Relaxed structures: Cu2CdSnS4

The amount of Ca in Cu2CdSnS4 was varied, by putting it in place of one Cu atom in cells of 32 and 16 atoms. In each cell the atoms and the lattice relaxed.

Cu2CdSnS4 (I-42m), relaxed in LDA (SIESTA):
{"group": "I-42m", "cell": {"a": 5.506, "c": 10.752}, "sites": [["Cd", "2a", 0, 0, 0], ["Cu", "4d", 0, 0.5, 0.25], ["S", "8i", 0.2456, 0.2456, 0.642], ["Sn", "2b", 0, 0, 0.5]]}

Ca substituting for Cu in Cu2CdSnS4 (I-42m), 12.5% Ca, relaxed in r2SCAN (our DFT code):
{"group": "I-4", "cell": {"a": 7.988, "c": 22.233}, "sites": [["Ca", "2b", 0, 0, 0.5], ["Cd", "8g", 0.2413, 0.7541, 0.8705], ["Cu", "2a", 0, 0, 0], ["Cu", "2c", 0, 0.5, 0.25], ["Cu", "2d", 0, 0.5, 0.75], ["Cu", "4e", 0, 0, 0.2538], ["Cu", "4f", 0, 0.5, 0.5037], ["S", "8g", 0.0043, 0.2485, 0.9447], ["S", "8g", 0.0064, 0.754, 0.1991], ["S", "8g", 0.007, 0.7477, 0.695], ["S", "8g", 0.0077, 0.2793, 0.4345], ["Sn", "8g", 0.2391, 0.2445, 0.8709]]}

Ca substituting for Cu in Cu2CdSnS4 (I-42m), 12.5% Ca, relaxed in PBEsol (our DFT code):
{"group": "I-4", "cell": {"a": 7.909, "c": 22.108}, "sites": [["Ca", "2b", 0, 0, 0.5], ["Cd", "8g", 0.2414, 0.7537, 0.8707], ["Cu", "2a", 0, 0, 0], ["Cu", "2c", 0, 0.5, 0.25], ["Cu", "2d", 0, 0.5, 0.75], ["Cu", "4e", 0, 0, 0.2538], ["Cu", "4f", 0, 0.5, 0.5037], ["S", "8g", 0.002, 0.2483, 0.9457], ["S", "8g", 0.0041, 0.7538, 0.2], ["S", "8g", 0.0048, 0.7477, 0.6959], ["S", "8g", 0.0063, 0.2808, 0.435], ["Sn", "8g", 0.2382, 0.2446, 0.8709]]}

Ca substituting for Cu in Cu2CdSnS4 (I-42m), 12.5% Ca, relaxed in LDA (SIESTA):
{"group": "I-4", "cell": {"a": 7.874, "c": 21.951}, "sites": [["Ca", "2b", 0, 0, 0.5], ["Cd", "8g", 0.2423, 0.7527, 0.8704], ["Cu", "2a", 0, 0, 0], ["Cu", "2c", 0, 0.5, 0.25], ["Cu", "2d", 0, 0.5, 0.75], ["Cu", "4e", 0, 0, 0.2541], ["Cu", "4f", 0, 0.5, 0.5041], ["S", "8g", 0.0013, 0.754, 0.2004], ["S", "8g", 0.0017, 0.7521, 0.9459], ["S", "8g", 0.0037, 0.2803, 0.4356], ["S", "8g", 0.0039, 0.7473, 0.6962], ["Sn", "8g", 0.2379, 0.2434, 0.8712]]}

Ca substituting for Cu in Cu2CdSnS4 (I-42m), 25% Ca, relaxed in r2SCAN (our DFT code):
16
Lattice="-2.8409 2.8275 5.6778 2.8409 -2.8275 5.6778 5.7644 5.7375 0" pbc="T T T"
S 1.314 1.601 1.378
S 4.329 4.301 1.643
Cu 2.903 5.717 2.84
Ca 2.862 0.021 2.897
Cu 0.021 2.848 2.886
S 1.467 4.284 4.023
S 4.339 7.15 4.023
S 4.538 1.586 4.268
S 6.95 4.193 4.268
Cd 2.915 2.961 5.676
Sn 0.184 5.707 5.703
Sn 5.621 5.726 5.703
Cd 2.891 8.472 5.676
S 1.568 1.267 7.056
S 4.317 4.305 7.321
Cu 2.903 5.717 8.451

Ca substituting for Cu in Cu2CdSnS4 (I-42m), 25% Ca, relaxed in PBEsol (our DFT code):
16
Lattice="-2.8168 2.8059 5.6437 2.8168 -2.8059 5.6437 5.6939 5.672 0" pbc="T T T"
S 1.289 1.593 1.385
S 4.289 4.268 1.654
Ca 2.832 0.015 2.879
Cu 0.015 2.821 2.87
S 1.456 4.231 3.978
S 4.269 7.082 3.978
S 4.48 1.586 4.237
S 6.878 4.116 4.237
Cd 2.863 2.924 5.643
Cd 2.861 8.39 5.643
Sn 0.18 5.66 5.663
Sn 5.544 5.653 5.663
S 1.558 1.243 7.029
S 4.251 4.24 7.297
Cu 2.862 5.657 8.395
Cu 5.679 2.851 8.463

Ca substituting for Cu in Cu2CdSnS4 (I-42m), 25% Ca, relaxed in LDA (SIESTA):
16
Lattice="-2.8014 2.79 5.6041 2.8014 -2.79 5.6041 5.6729 5.65 0" pbc="T T T"
S 1.284 1.581 1.387
S 4.293 4.277 1.645
Ca 2.819 0.018 2.858
Cu 0.018 2.807 2.863
S 1.463 4.205 3.947
S 4.244 7.06 3.947
S 4.441 1.595 4.19
S 6.87 4.09 4.19
Cd 2.839 2.902 5.604
Sn 0.19 5.648 5.624
Sn 5.517 5.617 5.624
Cd 2.869 8.363 5.604
S 1.553 1.244 6.991
S 4.216 4.198 7.249
Cu 2.854 5.632 8.331
Cu 5.655 2.843 8.405
